Relaxed structures: Sc2V2O7

Films of Sc2V2O7 with (010) faces were cut to different thicknesses. Each has the bulk's composition, and bare surfaces. Indices refer to the conventional cell of the ordered crystal (C2/m). The in-plane lattice was held at the bulk's, and all atoms relaxed.

Sc2V2O7 (C2/m), spin-polarized, relaxed in HSE06:
{"group": "C2/m", "cell": {"a": 6.212, "b": 8.93, "c": 5.087, "beta": 99.76}, "sites": [["O", "2c", 0, 0, 0.5], ["O", "4i", 0.0721, 0.5, 0.2719], ["O", "8j", 0.2248, 0.1686, 0.2005], ["Sc", "4g", 0, 0.3142, 0], ["V", "4i", 0.2484, 0.5, 0.6056]]}

Sc2V2O7 (C2/m), spin-polarized, relaxed in PBEsol:
{"group": "C2/m", "cell": {"a": 6.214, "b": 8.886, "c": 5.077, "beta": 99.79}, "sites": [["O", "2c", 0, 0, 0.5], ["O", "4i", 0.072, 0.5, 0.2703], ["O", "8j", 0.2261, 0.1701, 0.2017], ["Sc", "4g", 0, 0.3136, 0], ["V", "4i", 0.2466, 0.5, 0.6047]]}

Sc2V2O7 (C2/m), spin-polarized, relaxed in r2SCAN+D3(BJ):
{"group": "C2/m", "cell": {"a": 6.241, "b": 8.878, "c": 5.077, "beta": 99.88}, "sites": [["O", "2c", 0, 0, 0.5], ["O", "4i", 0.0721, 0.5, 0.2701], ["O", "8j", 0.2271, 0.1706, 0.2033], ["Sc", "4g", 0, 0.3131, 0], ["V", "4i", 0.2474, 0.5, 0.6035]]}

The (010) surface of Sc2V2O7 (C2/m), 4.4 Å film, spin-polarized, relaxed in PBEsol:
11
Lattice="5.0776 0 0 -1.0555 6.1238 0 0 0 16.3122" pbc="T T F"
O 3.778 1.509 6.621
O 0.244 4.615 6.621
Sc 0 0 6.7
O 1.243 0.584 8.156
V 2.892 1.559 8.156
O 2.011 3.062 8.156
V 1.13 4.564 8.156
O 2.78 5.54 8.156
Sc 0 0 9.612
O 3.778 1.509 9.691
O 0.244 4.615 9.691

The (010) surface of Sc2V2O7 (C2/m), 4.4 Å film, spin-polarized, relaxed in r2SCAN:
11
Lattice="5.0914 -0.01 0 -1.0704 6.1586 0 0 0 16.3122" pbc="T T F"
O 3.793 1.508 6.62
O 0.228 4.641 6.62
Sc 0 0 6.691
O 1.246 0.581 8.156
V 2.897 1.572 8.156
O 2.01 3.074 8.156
V 1.124 4.576 8.156
O 2.775 5.567 8.156
Sc 0 0 9.621
O 3.793 1.508 9.692
O 0.228 4.641 9.692

The (010) surface of Sc2V2O7 (C2/m), 4.4 Å film, spin-polarized, relaxed in r2SCAN+D3(BJ):
11
Lattice="5.0774 -0.007 0 -1.0638 6.1491 0 0 0 16.3122" pbc="T T F"
O 3.785 1.513 6.618
O 0.229 4.629 6.618
Sc 0 0 6.689
O 1.245 0.577 8.156
V 2.893 1.571 8.156
O 2.007 3.071 8.156
V 1.12 4.571 8.156
O 2.769 5.565 8.156
Sc 0 0 9.624
O 3.785 1.513 9.694
O 0.229 4.629 9.694

The (010) surface of Sc2V2O7 (C2/m), 8.9 Å film, spin-polarized, relaxed in HSE06:
22
Lattice="5.0881 0.0011 0 -1.0563 6.1209 0 0 0 20.7544" pbc="T T F"
O 3.798 1.501 6.535
O 0.234 4.621 6.535
Sc 0 0 6.79
O 2.016 3.061 7.944
V 2.883 1.524 8.003
V 1.149 4.598 8.003
O 1.3 0.501 8.186
O 2.731 5.621 8.186
O 3.833 1.692 9.547
O 0.199 4.43 9.547
Sc 0 0 9.923
Sc -0.528 3.06 10.831
O 0.727 1.369 11.208
O 3.305 4.753 11.208
O 3.259 2.561 12.569
O 0.772 3.561 12.569
O 2.544 0.001 12.81
V 1.677 1.537 12.752
V 2.355 4.585 12.752
Sc -0.528 3.06 13.964
O 0.762 1.561 14.22
O 3.269 4.562 14.22

The (010) surface of Sc2V2O7 (C2/m), 8.9 Å film, spin-polarized, relaxed in PBEsol:
22
Lattice="5.0776 0 0 -1.0555 6.1238 0 0 0 20.7544" pbc="T T F"
O 3.748 1.467 6.515
O 0.274 4.657 6.515
Sc 0 0 6.797
V 2.859 1.534 8.025
O 2.011 3.062 7.957
V 1.163 4.59 8.025
O 1.29 0.511 8.208
O 2.732 5.613 8.208
O 3.839 1.709 9.541
O 0.183 4.415 9.541
Sc 0 0 9.904
Sc -0.528 3.062 10.85
O 0.711 1.353 11.213
O 3.311 4.771 11.213
O 3.26 2.551 12.546
O 0.762 3.573 12.546
V 1.691 1.528 12.73
V 2.332 4.596 12.73
O 2.539 0 12.798
Sc -0.528 3.062 13.957
O 0.802 1.595 14.239
O 3.22 4.529 14.239

The (010) surface of Sc2V2O7 (C2/m), 8.9 Å film, spin-polarized, relaxed in r2SCAN:
22
Lattice="5.0914 -0.01 0 -1.0704 6.1586 0 0 0 20.7544" pbc="T T F"
O 3.779 1.483 6.522
O 0.242 4.665 6.522
Sc 0 0 6.778
O 2.01 3.074 7.948
V 2.864 1.544 8.017
V 1.157 4.605 8.017
O 1.294 0.51 8.194
O 2.727 5.639 8.194
O 3.835 1.702 9.549
O 0.186 4.446 9.549
Sc 0 0 9.905
Sc -0.535 3.079 10.85
O 0.721 1.367 11.205
O 3.3 4.782 11.205
O 3.262 2.56 12.561
O 0.758 3.589 12.561
V 1.692 1.526 12.737
V 2.329 4.623 12.737
O 2.546 -0.005 12.807
Sc -0.535 3.079 13.976
O 0.778 1.586 14.233
O 3.243 4.563 14.233

The (010) surface of Sc2V2O7 (C2/m), 8.9 Å film, spin-polarized, relaxed in r2SCAN+D3(BJ):
22
Lattice="5.0774 -0.007 0 -1.0638 6.1491 0 0 0 20.7544" pbc="T T F"
O 3.768 1.487 6.524
O 0.245 4.655 6.524
Sc 0 0 6.777
V 2.857 1.542 8.022
O 2.007 3.071 7.957
V 1.156 4.601 8.022
O 1.289 0.509 8.196
O 2.725 5.633 8.196
O 3.821 1.701 9.556
O 0.193 4.441 9.556
Sc 0 0 9.905
Sc -0.532 3.075 10.849
O 0.725 1.367 11.199
O 3.289 4.775 11.199
O 3.257 2.559 12.558
O 0.757 3.583 12.558
V 1.688 1.526 12.732
V 2.325 4.616 12.732
O 2.539 -0.003 12.798
Sc -0.532 3.075 13.977
O 0.777 1.58 14.23
O 3.236 4.562 14.23

The (010) surface of Sc2V2O7 (C2/m), 13.3 Å film, spin-polarized, relaxed in PBEsol:
33
Lattice="5.0776 0 0 -1.0555 6.1238 0 0 0 25.1966" pbc="T T F"
O 3.76 1.485 6.531
O 0.263 4.639 6.531
Sc 0 0 6.778
V 2.863 1.538 8.038
O 2.011 3.062 7.971
V 1.159 4.586 8.038
O 1.289 0.507 8.189
O 2.733 5.616 8.189
O 3.82 1.708 9.571
O 0.202 4.416 9.571
Sc 0 0 9.86
Sc -0.528 3.062 10.906
O 0.781 1.39 11.096
O 3.241 4.734 11.096
O 2.539 0 12.598
V 1.746 1.56 12.598
O 3.258 2.617 12.598
O 0.765 3.506 12.598
V 2.276 4.564 12.598
O 0.781 1.39 14.101
O 3.241 4.734 14.101
Sc -0.528 3.062 14.291
Sc 0 0 15.337
O 3.82 1.708 15.625
O 0.202 4.416 15.625
O 1.289 0.507 17.007
O 2.733 5.616 17.007
V 2.863 1.538 17.158
O 2.011 3.062 17.226
V 1.159 4.586 17.158
Sc 0 0 18.418
O 3.76 1.485 18.666
O 0.263 4.639 18.666

The (010) surface of Sc2V2O7 (C2/m), 13.3 Å film, spin-polarized, relaxed in r2SCAN:
33
Lattice="5.0914 -0.01 0 -1.0704 6.1586 0 0 0 25.1966" pbc="T T F"
O 3.788 1.499 6.529
O 0.233 4.65 6.529
Sc 0 0 6.753
V 2.868 1.548 8.024
O 2.01 3.074 7.954
V 1.153 4.601 8.024
O 1.293 0.507 8.171
O 2.728 5.642 8.171
O 3.817 1.701 9.571
O 0.204 4.448 9.571
Sc 0 0 9.852
Sc -0.535 3.079 10.899
O 0.782 1.398 11.094
O 3.239 4.751 11.094
O 2.546 -0.005 12.598
V 1.751 1.556 12.598
O 3.258 2.624 12.598
O 0.763 3.525 12.598
V 2.27 4.592 12.598
O 0.782 1.398 14.103
O 3.239 4.751 14.103
Sc -0.535 3.079 14.297
Sc 0 0 15.345
O 3.817 1.701 15.626
O 0.204 4.448 15.626
O 1.293 0.507 17.026
O 2.728 5.642 17.026
V 2.868 1.548 17.173
O 2.01 3.074 17.242
V 1.153 4.601 17.173
Sc 0 0 18.443
O 3.788 1.499 18.668
O 0.233 4.65 18.668

The (010) surface of Sc2V2O7 (C2/m), 13.3 Å film, spin-polarized, relaxed in r2SCAN+D3(BJ):
33
Lattice="5.0774 -0.007 0 -1.0638 6.1491 0 0 0 25.1966" pbc="T T F"
O 3.778 1.503 6.54
O 0.235 4.639 6.54
Sc 0 0 6.761
V 2.861 1.546 8.037
O 2.007 3.071 7.971
V 1.153 4.596 8.037
O 1.288 0.505 8.181
O 2.725 5.637 8.181
O 3.803 1.698 9.585
O 0.211 4.444 9.585
Sc 0 0 9.862
Sc -0.532 3.075 10.903
O 0.785 1.399 11.093
O 3.228 4.744 11.093
O 2.539 -0.003 12.598
V 1.749 1.557 12.598
O 3.254 2.622 12.598
O 0.76 3.52 12.598
V 2.264 4.585 12.598
O 0.785 1.399 14.104
O 3.228 4.744 14.104
Sc -0.532 3.075 14.293
Sc 0 0 15.335
O 3.803 1.698 15.611
O 0.211 4.444 15.611
O 1.288 0.505 17.016
O 2.725 5.637 17.016
V 2.861 1.546 17.16
O 2.007 3.071 17.225
V 1.153 4.596 17.16
Sc 0 0 18.436
O 3.778 1.503 18.657
O 0.235 4.639 18.657
